Relaxed structures: KAuBr6

One point defect at a time was put into KAuBr6: K vacancy; Br vacancy (3-fold site). The perfect cell has 32 atoms. Its lattice was held, and the atoms relaxed.

A neutral K vacancy in KAuBr6 (P-1), 32-atom cell, spin-polarized, relaxed in r2SCAN:
{"group": "P-1", "cell": {"a": 9.803, "b": 10.392, "c": 11.462, "alpha": 80.15, "beta": 81.35, "gamma": 73.9}, "sites": [["Au", "2i", 0.2416, 0.1264, 0.2491], ["Au", "2i", 0.248, 0.6212, 0.252], ["Br", "2i", 0.051, 0.3286, 0.289], ["Br", "2i", 0.0536, 0.8161, 0.3032], ["Br", "2i", 0.1632, 0.3109, 0.7352], ["Br", "2i", 0.178, 0.8142, 0.7354], ["Br", "2i", 0.2055, 0.1729, 0.0387], ["Br", "2i", 0.2113, 0.6882, 0.0421], ["Br", "2i", 0.2769, 0.0774, 0.4618], ["Br", "2i", 0.2846, 0.5574, 0.4637], ["Br", "2i", 0.3326, 0.4256, 0.7679], ["Br", "2i", 0.3445, 0.9318, 0.763], ["Br", "2i", 0.4334, 0.9247, 0.209], ["Br", "2i", 0.4394, 0.425, 0.2004], ["K", "1c", 0, 0.5, 0], ["K", "2i", 0.4842, 0.7555, 0.5091]]}

A neutral K vacancy in KAuBr6 (P-1), 32-atom cell, spin-polarized, relaxed in PBEsol:
{"group": "P-1", "cell": {"a": 9.893, "b": 10.022, "c": 11.24, "alpha": 80.25, "beta": 82.1, "gamma": 74.86}, "sites": [["Au", "2i", 0.2386, 0.1232, 0.2488], ["Au", "2i", 0.2472, 0.6252, 0.2514], ["Br", "2i", 0.0439, 0.3221, 0.2901], ["Br", "2i", 0.0503, 0.8185, 0.3007], ["Br", "2i", 0.1607, 0.3093, 0.737], ["Br", "2i", 0.1788, 0.8135, 0.7392], ["Br", "2i", 0.2039, 0.1724, 0.0347], ["Br", "2i", 0.2118, 0.6915, 0.0375], ["Br", "2i", 0.274, 0.0723, 0.4651], ["Br", "2i", 0.2814, 0.5617, 0.4672], ["Br", "2i", 0.3386, 0.4244, 0.7646], ["Br", "2i", 0.3532, 0.9319, 0.7628], ["Br", "2i", 0.4337, 0.9248, 0.2072], ["Br", "2i", 0.4416, 0.4305, 0.2016], ["K", "1c", 0, 0.5, 0], ["K", "2i", 0.4915, 0.7537, 0.5081]]}

A neutral Br vacancy (3-fold site) in KAuBr6 (P-1), 32-atom cell, spin-polarized, relaxed in r2SCAN:
31
Lattice="-2.7223 -6.6226 -6.6949 -10.3922 0.0316 -0.0252 2.0042 8.8316 -7.0266" pbc="T T T"
K -11.093 2.232 -13.648
Br -2.644 1.014 -10.872
Br -7.878 0.983 -10.79
Br -0.951 2.402 -9.855
Br -6.147 2.347 -9.849
Br -9.207 4.217 -8.643
Br -4.007 4.03 -8.487
Br -9.005 -3.608 -8.357
Br -3.768 -3.724 -8.297
Br -5.756 7.009 -8.227
Br -5.449 -0.693 -8.107
Br -10.747 -0.638 -8.129
K -8.157 1.2 -7.06
Au -0.447 4.928 -6.986
K -2.937 1.146 -6.856
Au -5.672 4.934 -6.924
Au -5.438 -2.757 -6.781
Au -10.667 -2.694 -6.799
K -8.039 -6.482 -6.745
Br -2.084 6.134 -5.654
Br -0.371 2.786 -5.58
Br -5.61 2.854 -5.62
Br -10.588 -4.751 -5.462
Br -5.424 -4.831 -5.468
Br -7.338 5.852 -5.377
Br -7.113 -1.801 -5.264
Br -1.944 -1.811 -5.228
Br -4.921 -0.256 -3.784
Br -10.106 -0.168 -3.842
Br -8.41 1.225 -2.893
Br -3.205 1.091 -2.785

A neutral Br vacancy (3-fold site) in KAuBr6 (P-1), 32-atom cell, spin-polarized, relaxed in PBEsol:
31
Lattice="-2.6069 -6.6644 -6.8305 -10.0216 0.039 -0.0044 1.9398 8.636 -6.9285" pbc="T T T"
K -10.669 2.017 -13.685
Br -2.555 0.803 -10.961
Br -7.578 0.832 -10.869
Br -5.889 2.201 -9.806
Br -0.923 2.216 -9.837
Br -8.941 4 -8.609
Br -8.687 -3.717 -8.457
Br -3.867 3.857 -8.474
Br -3.636 -3.806 -8.43
Br -5.262 -0.77 -8.185
Br -10.362 -0.724 -8.196
Br -5.548 6.858 -8.194
K -7.844 1.08 -7.064
K -7.707 -6.55 -6.869
Au -10.264 -2.764 -6.854
Au -5.224 -2.822 -6.859
K -2.837 1.026 -6.865
Au -0.458 4.704 -6.903
Au -5.459 4.803 -6.877
Br -5.188 -4.891 -5.552
Br -5.4 2.741 -5.561
Br -10.173 -4.809 -5.514
Br -0.328 2.564 -5.51
Br -2.014 5.923 -5.52
Br -6.811 -1.844 -5.283
Br -1.823 -1.848 -5.256
Br -7.049 5.769 -5.297
Br -4.726 -0.288 -3.866
Br -9.732 -0.206 -3.892
Br -3.076 1.097 -2.763
Br -8.082 1.196 -2.821
